Relaxed structures: LaCuHf2N4

In LaCuHf2N4, one La atom in 6 was replaced by Sr, Y or Ba. All runs used one cell of 48 atoms, in which the atoms and the lattice relaxed.

LaCuHf2N4 (Cmcm), relaxed in r2SCAN+D3(BJ)-ATM:
{"group": "Cmcm", "cell": {"a": 3.295, "b": 10.932, "c": 11.18}, "sites": [["Cu", "4c", 0, 0.1623, 0.75], ["Hf", "8f", 0, 0.3658, 0.0556], ["La", "4c", 0, 0.1032, 0.25], ["N", "4a", 0, 0, 0], ["N", "4c", 0, 0.4419, 0.25], ["N", "8f", 0, 0.2635, 0.6052]]}

Sr substituting for La in LaCuHf2N4 (Cmcm), 1 in 6, relaxed in r2SCAN:
{"group": "Amm2", "cell": {"a": 11.186, "b": 9.903, "c": 10.977}, "sites": [["Cu", "2a", 0, 0, 0.1706], ["Cu", "2b", 0.5, 0, 0.4965], ["Cu", "4d", 0, 0.1654, 0.6714], ["Cu", "4e", 0.5, 0.1642, 0.9968], ["Hf", "4c", 0.1958, 0, 0.6989], ["Hf", "4c", 0.3058, 0, 0.9688], ["Hf", "8f", 0.1953, 0.1665, 0.1995], ["Hf", "8f", 0.3066, 0.1666, 0.4668], ["La", "2a", 0, 0, 0.4359], ["La", "4d", 0, 0.1672, 0.9366], ["La", "4e", 0.5, 0.1703, 0.7315], ["N", "2a", 0, 0, 0.7752], ["N", "2b", 0.5, 0, 0.8915], ["N", "4c", 0.1441, 0, 0.0694], ["N", "4c", 0.2461, 0, 0.3337], ["N", "4c", 0.3555, 0, 0.597], ["N", "4d", 0, 0.167, 0.2736], ["N", "4e", 0.5, 0.1681, 0.3958], ["N", "8f", 0.1442, 0.1662, 0.57], ["N", "8f", 0.2503, 0.1674, 0.8325], ["N", "8f", 0.3537, 0.1678, 0.0948], ["Sr", "2b", 0.5, 0, 0.2282]]}

Sr substituting for La in LaCuHf2N4 (Cmcm), 1 in 6, relaxed in PBEsol:
{"group": "Amm2", "cell": {"a": 11.095, "b": 9.837, "c": 10.91}, "sites": [["Cu", "2a", 0, 0, 0.1712], ["Cu", "2b", 0.5, 0, 0.495], ["Cu", "4d", 0, 0.1646, 0.6712], ["Cu", "4e", 0.5, 0.1656, 0.9943], ["Hf", "4c", 0.1943, 0, 0.6984], ["Hf", "4c", 0.3041, 0, 0.967], ["Hf", "8f", 0.1937, 0.1666, 0.2002], ["Hf", "8f", 0.3047, 0.1666, 0.4667], ["La", "2b", 0.5, 0, 0.2296], ["La", "4d", 0, 0.17, 0.9365], ["La", "4e", 0.5, 0.1672, 0.7289], ["N", "2a", 0, 0, 0.7759], ["N", "2b", 0.5, 0, 0.8907], ["N", "4c", 0.1434, 0, 0.0689], ["N", "4c", 0.2542, 0, 0.3327], ["N", "4c", 0.357, 0, 0.5978], ["N", "4d", 0, 0.1678, 0.2721], ["N", "4e", 0.5, 0.167, 0.3922], ["N", "8f", 0.1452, 0.1681, 0.5712], ["N", "8f", 0.2498, 0.1672, 0.8341], ["N", "8f", 0.357, 0.1663, 0.0974], ["Sr", "2a", 0, 0, 0.4391]]}

Sr substituting for La in LaCuHf2N4 (Cmcm), 1 in 6, relaxed in r2SCAN+D3(BJ)-ATM:
{"group": "Amm2", "cell": {"a": 11.156, "b": 9.882, "c": 10.953}, "sites": [["Cu", "2a", 0, 0, 0.1704], ["Cu", "2b", 0.5, 0, 0.4958], ["Cu", "4d", 0, 0.1643, 0.6701], ["Cu", "4e", 0.5, 0.1655, 0.9951], ["Hf", "4c", 0.1941, 0, 0.698], ["Hf", "4c", 0.3042, 0, 0.9675], ["Hf", "8f", 0.1933, 0.1666, 0.2], ["Hf", "8f", 0.3048, 0.1665, 0.467], ["La", "2b", 0.5, 0, 0.2305], ["La", "4d", 0, 0.1703, 0.9355], ["La", "4e", 0.5, 0.1672, 0.7297], ["N", "2a", 0, 0, 0.7753], ["N", "2b", 0.5, 0, 0.8913], ["N", "4c", 0.1444, 0, 0.0695], ["N", "4c", 0.2538, 0, 0.3329], ["N", "4c", 0.356, 0, 0.5974], ["N", "4d", 0, 0.1681, 0.2711], ["N", "4e", 0.5, 0.167, 0.393], ["N", "8f", 0.1461, 0.1678, 0.5716], ["N", "8f", 0.2497, 0.1674, 0.8342], ["N", "8f", 0.356, 0.1662, 0.0968], ["Sr", "2a", 0, 0, 0.4387]]}

Y substituting for La in LaCuHf2N4 (Cmcm), 1 in 6, relaxed in r2SCAN:
{"group": "Amm2", "cell": {"a": 11.189, "b": 9.878, "c": 10.917}, "sites": [["Cu", "2a", 0, 0, 0.1736], ["Cu", "2b", 0.5, 0, 0.4955], ["Cu", "4d", 0, 0.1683, 0.6719], ["Cu", "4e", 0.5, 0.1672, 0.996], ["Hf", "4c", 0.1922, 0, 0.6976], ["Hf", "4c", 0.305, 0, 0.9668], ["Hf", "8f", 0.1941, 0.1661, 0.1998], ["Hf", "8f", 0.3048, 0.1665, 0.4674], ["La", "2b", 0.5, 0, 0.23], ["La", "4d", 0, 0.1674, 0.9377], ["La", "4e", 0.5, 0.1664, 0.7301], ["N", "2a", 0, 0, 0.7747], ["N", "2b", 0.5, 0, 0.8921], ["N", "4c", 0.1447, 0, 0.071], ["N", "4c", 0.2502, 0, 0.3322], ["N", "4c", 0.3543, 0, 0.596], ["N", "4d", 0, 0.163, 0.2817], ["N", "4e", 0.5, 0.1667, 0.3911], ["N", "8f", 0.142, 0.1651, 0.5671], ["N", "8f", 0.2497, 0.1664, 0.8328], ["N", "8f", 0.3544, 0.1676, 0.0966], ["Y", "2a", 0, 0, 0.4347]]}

Y substituting for La in LaCuHf2N4 (Cmcm), 1 in 6, relaxed in PBEsol:
{"group": "Amm2", "cell": {"a": 11.099, "b": 9.812, "c": 10.851}, "sites": [["Cu", "2a", 0, 0, 0.1749], ["Cu", "2b", 0.5, 0, 0.4945], ["Cu", "4d", 0, 0.168, 0.673], ["Cu", "4e", 0.5, 0.1671, 0.9949], ["Hf", "4c", 0.1926, 0, 0.6982], ["Hf", "4c", 0.305, 0, 0.9665], ["Hf", "8f", 0.1942, 0.1663, 0.2001], ["Hf", "8f", 0.3048, 0.1665, 0.4668], ["La", "2b", 0.5, 0, 0.2289], ["La", "4d", 0, 0.1672, 0.9388], ["La", "4e", 0.5, 0.1664, 0.7289], ["N", "2a", 0, 0, 0.7757], ["N", "2b", 0.5, 0, 0.8913], ["N", "4c", 0.1435, 0, 0.0704], ["N", "4c", 0.2505, 0, 0.3322], ["N", "4c", 0.3556, 0, 0.5968], ["N", "4d", 0, 0.1633, 0.2823], ["N", "4e", 0.5, 0.1667, 0.3903], ["N", "8f", 0.141, 0.1652, 0.5665], ["N", "8f", 0.2498, 0.1664, 0.8328], ["N", "8f", 0.3556, 0.1675, 0.0973], ["Y", "2a", 0, 0, 0.4363]]}

Y substituting for La in LaCuHf2N4 (Cmcm), 1 in 6, relaxed in r2SCAN+D3(BJ)-ATM:
{"group": "Amm2", "cell": {"a": 11.159, "b": 9.857, "c": 10.894}, "sites": [["Cu", "2a", 0, 0, 0.1739], ["Cu", "2b", 0.5, 0, 0.4953], ["Cu", "4d", 0, 0.1684, 0.6722], ["Cu", "4e", 0.5, 0.1672, 0.9958], ["Hf", "4c", 0.1921, 0, 0.6978], ["Hf", "4c", 0.3051, 0, 0.9667], ["Hf", "8f", 0.194, 0.1661, 0.1999], ["Hf", "8f", 0.3049, 0.1665, 0.4673], ["La", "2b", 0.5, 0, 0.2297], ["La", "4d", 0, 0.1674, 0.938], ["La", "4e", 0.5, 0.1664, 0.7298], ["N", "2a", 0, 0, 0.7748], ["N", "2b", 0.5, 0, 0.892], ["N", "4c", 0.1445, 0, 0.0708], ["N", "4c", 0.2502, 0, 0.3321], ["N", "4c", 0.3545, 0, 0.5962], ["N", "4d", 0, 0.163, 0.2819], ["N", "4e", 0.5, 0.1667, 0.3909], ["N", "8f", 0.1418, 0.165, 0.5668], ["N", "8f", 0.2497, 0.1664, 0.8328], ["N", "8f", 0.3545, 0.1676, 0.0968], ["Y", "2a", 0, 0, 0.4354]]}

Ba substituting for La in LaCuHf2N4 (Cmcm), 1 in 6, relaxed in r2SCAN:
{"group": "Amm2", "cell": {"a": 11.21, "b": 9.929, "c": 11.019}, "sites": [["Ba", "2a", 0, 0, 0.4377], ["Cu", "2a", 0, 0, 0.1674], ["Cu", "2b", 0.5, 0, 0.4965], ["Cu", "4d", 0, 0.1624, 0.6694], ["Cu", "4e", 0.5, 0.1649, 0.9953], ["Hf", "4c", 0.1962, 0, 0.6985], ["Hf", "4c", 0.3045, 0, 0.9681], ["Hf", "8f", 0.1941, 0.1671, 0.199], ["Hf", "8f", 0.3058, 0.1667, 0.4672], ["La", "2b", 0.5, 0, 0.2313], ["La", "4d", 0, 0.1699, 0.934], ["La", "4e", 0.5, 0.1674, 0.7305], ["N", "2a", 0, 0, 0.7762], ["N", "2b", 0.5, 0, 0.8911], ["N", "4c", 0.145, 0, 0.0689], ["N", "4c", 0.2549, 0, 0.3336], ["N", "4c", 0.3568, 0, 0.598], ["N", "4d", 0, 0.1708, 0.265], ["N", "4e", 0.5, 0.1671, 0.3936], ["N", "8f", 0.1493, 0.1685, 0.5746], ["N", "8f", 0.2501, 0.1679, 0.8349], ["N", "8f", 0.3565, 0.1655, 0.0967]]}

Ba substituting for La in LaCuHf2N4 (Cmcm), 1 in 6, relaxed in PBEsol:
{"group": "Amm2", "cell": {"a": 11.117, "b": 9.861, "c": 10.95}, "sites": [["Ba", "2a", 0, 0, 0.4384], ["Cu", "2a", 0, 0, 0.1684], ["Cu", "2b", 0.5, 0, 0.4954], ["Cu", "4d", 0, 0.1628, 0.6706], ["Cu", "4e", 0.5, 0.1651, 0.9943], ["Hf", "4c", 0.196, 0, 0.6991], ["Hf", "4c", 0.3044, 0, 0.9673], ["Hf", "8f", 0.1944, 0.1668, 0.1996], ["Hf", "8f", 0.3056, 0.1667, 0.4669], ["La", "2b", 0.5, 0, 0.23], ["La", "4d", 0, 0.17, 0.9354], ["La", "4e", 0.5, 0.1674, 0.7293], ["N", "2a", 0, 0, 0.7768], ["N", "2b", 0.5, 0, 0.8904], ["N", "4c", 0.1438, 0, 0.0681], ["N", "4c", 0.2548, 0, 0.3334], ["N", "4c", 0.3578, 0, 0.5985], ["N", "4d", 0, 0.1704, 0.2664], ["N", "4e", 0.5, 0.167, 0.3926], ["N", "8f", 0.1481, 0.1687, 0.5739], ["N", "8f", 0.2501, 0.1677, 0.8348], ["N", "8f", 0.3576, 0.1656, 0.0975]]}

Ba substituting for La in LaCuHf2N4 (Cmcm), 1 in 6, relaxed in r2SCAN+D3(BJ)-ATM:
{"group": "Amm2", "cell": {"a": 11.18, "b": 9.908, "c": 10.996}, "sites": [["Ba", "2a", 0, 0, 0.4379], ["Cu", "2a", 0, 0, 0.1676], ["Cu", "2b", 0.5, 0, 0.4963], ["Cu", "4d", 0, 0.1624, 0.6696], ["Cu", "4e", 0.5, 0.1649, 0.9951], ["Hf", "4c", 0.1961, 0, 0.6986], ["Hf", "4c", 0.3045, 0, 0.9679], ["Hf", "8f", 0.1941, 0.167, 0.1992], ["Hf", "8f", 0.3059, 0.1667, 0.4671], ["La", "2b", 0.5, 0, 0.231], ["La", "4d", 0, 0.17, 0.9344], ["La", "4e", 0.5, 0.1674, 0.7302], ["N", "2a", 0, 0, 0.7764], ["N", "2b", 0.5, 0, 0.8909], ["N", "4c", 0.1448, 0, 0.0686], ["N", "4c", 0.2548, 0, 0.3335], ["N", "4c", 0.357, 0, 0.5981], ["N", "4d", 0, 0.1707, 0.2652], ["N", "4e", 0.5, 0.1671, 0.3935], ["N", "8f", 0.1491, 0.1686, 0.5744], ["N", "8f", 0.2501, 0.1679, 0.8349], ["N", "8f", 0.3567, 0.1655, 0.0969]]}
